Relaxed structures: In3GaP2As2

Hydrostatic pressure was applied to In3GaP2As2. The atoms and the lattice relaxed at each pressure.

In3GaP2As2 (Amm2), at 0.5 GPa, relaxed in PBEsol (VASP):
{"group": "Amm2", "cell": {"a": 4.15, "b": 8.274, "c": 11.73}, "sites": [["As", "2b", 0.5, 0, 0.3755], ["As", "2b", 0.5, 0, 0.8848], ["Ga", "2a", 0, 0, 0.0039], ["In", "2a", 0, 0, 0.5052], ["In", "4e", 0.5, 0.2494, 0.7454], ["P", "4d", 0, 0.2387, 0.1199]]}

In3GaP2As2 (Amm2), at 1 GPa, relaxed in PBEsol (VASP):
{"group": "Amm2", "cell": {"a": 4.14, "b": 8.254, "c": 11.701}, "sites": [["As", "2b", 0.5, 0, 0.3755], ["As", "2b", 0.5, 0, 0.8848], ["Ga", "2a", 0, 0, 0.0039], ["In", "2a", 0, 0, 0.5052], ["In", "4e", 0.5, 0.2493, 0.7454], ["P", "4d", 0, 0.2387, 0.1198]]}

In3GaP2As2 (Amm2), at 2 GPa, relaxed in PBEsol (VASP):
{"group": "Amm2", "cell": {"a": 4.12, "b": 8.216, "c": 11.646}, "sites": [["As", "2b", 0.5, 0, 0.3756], ["As", "2b", 0.5, 0, 0.8849], ["Ga", "2a", 0, 0, 0.0037], ["In", "2a", 0, 0, 0.5054], ["In", "4e", 0.5, 0.2492, 0.7454], ["P", "4d", 0, 0.2385, 0.1198]]}
